Relaxed structures: NbMoCo6

In NbMoCo6, every Nb atom was replaced by Ti, Ta or W. Each began in the structure of NbMoCo6, and the atoms and the lattice relaxed within its symmetry.

NbMoCo6 (P-6m2), relaxed in r2SCAN (VASP):
{"group": "P-6m2", "cell": {"a": 5.085, "c": 4.075}, "sites": [["Co", "3j", 0.1614, 0.3229, 0], ["Co", "3k", 0.3146, 0.1573, 0.5], ["Mo", "1d", "1/3", "2/3", 0.5], ["Nb", "1e", "2/3", "1/3", 0]]}

NbMoCo6 (P-6m2), relaxed in PBEsol (GPAW):
{"group": "P-6m2", "cell": {"a": 5.074, "c": 4.065}, "sites": [["Co", "3j", 0.1617, 0.3235, 0], ["Co", "3k", 0.3161, 0.1581, 0.5], ["Mo", "1d", "1/3", "2/3", 0.5], ["Nb", "1e", "2/3", "1/3", 0]]}

TiMoCo6 (P-6m2), relaxed in r2SCAN (VASP):
{"group": "P-6m2", "cell": {"a": 5.038, "c": 4.055}, "sites": [["Co", "3j", 0.1609, 0.3219, 0], ["Co", "3k", 0.3175, 0.1588, 0.5], ["Mo", "1d", "1/3", "2/3", 0.5], ["Ti", "1e", "2/3", "1/3", 0]]}

TaMoCo6 (P-6m2), relaxed in r2SCAN (VASP):
{"group": "P-6m2", "cell": {"a": 5.085, "c": 4.077}, "sites": [["Co", "3j", 0.1616, 0.3232, 0], ["Co", "3k", 0.3144, 0.1572, 0.5], ["Mo", "1d", "1/3", "2/3", 0.5], ["Ta", "1e", "2/3", "1/3", 0]]}

WMoCo6 (P-6m2), spin-polarized, relaxed in r2SCAN (VASP):
{"group": "P-6m2", "cell": {"a": 5.052, "c": 4.114}, "sites": [["Co", "3j", 0.1631, 0.3262, 0], ["Co", "3k", 0.3251, 0.1625, 0.5], ["Mo", "1d", "1/3", "2/3", 0.5], ["W", "1e", "2/3", "1/3", 0]]}
